Crystal record: PtCuTe2 (P4/mmm)

PtCuTe2 was derived from SnCuSe2 (P4/mmm; itself made from AgSnS2 by substitution) by replacing Sn by Pb, then replacing Se by Te, then replacing Pb by Pt.

Method
Quantum ESPRESSO relaxed the cell in PBEsol, with GBRV 1.5 ultrasoft PBEsol pseudopotentials, cutoffs of 45 Ry for the orbitals and 360 Ry for the density, and Gaussian smearing of 0.1 eV. A copy was also relaxed with the machine-learned potential PET-OMat-S.

Computing times, on virtual CPUs of a shared Intel Xeon (Granite Rapids) server
Method | k-points | One run
PBEsol (Quantum ESPRESSO) | 8×8×6 | 2.2 min on 1 CPU
r2SCAN (our DFT code) | 8×8×6 | not given
PET-OMat-S | n/a | 1 s on 1 CPU
One run is the wall time to compute the 4-atom cell from scratch, at fixed geometry with those k-points, plus any analysis of its bands, orbitals and charges, which differs between methods.

A machine-learned potential finds that this structure, once disturbed, distorts and gains at least 10 meV per atom. The density of states is a broadened average over interpolated bands, and can be 20% or more from the value at the Fermi level itself. The Fermi velocity is from interpolated bands, which at times puts it 10 to 20% too low.

Structure
{"space_group": "P4/mmm (No. 123)", "abc_angstrom": [3.873, 3.873, 5.483], "angles": [90, 90, 90], "sites": [["Cu", "1a", 0, 0, 0], ["Te", "1b", 0, 0, 0.5], ["Te", "1c", 0.5, 0.5, 0], ["Pt", "1d", 0.5, 0.5, 0.5]]}

Stability
At 0 K, PET-OMat-S finds it unstable, with imaginary vibration in a supercell of 32 atoms (down to 66i cm⁻¹).

Properties
Property | PBEsol | PET-OMat-S
Formation energy (eV/atom) | −0.038 | −0.079
Volume per atom (Å³) | 20.56 | 21.28
Bulk modulus (GPa) | n/a | 91
Density of states at E_F (states/eV per atom) | 0.58 | n/a
Mean Fermi velocity (10⁵ m/s) | 8.5 | n/a

It has no band gap in PBEsol.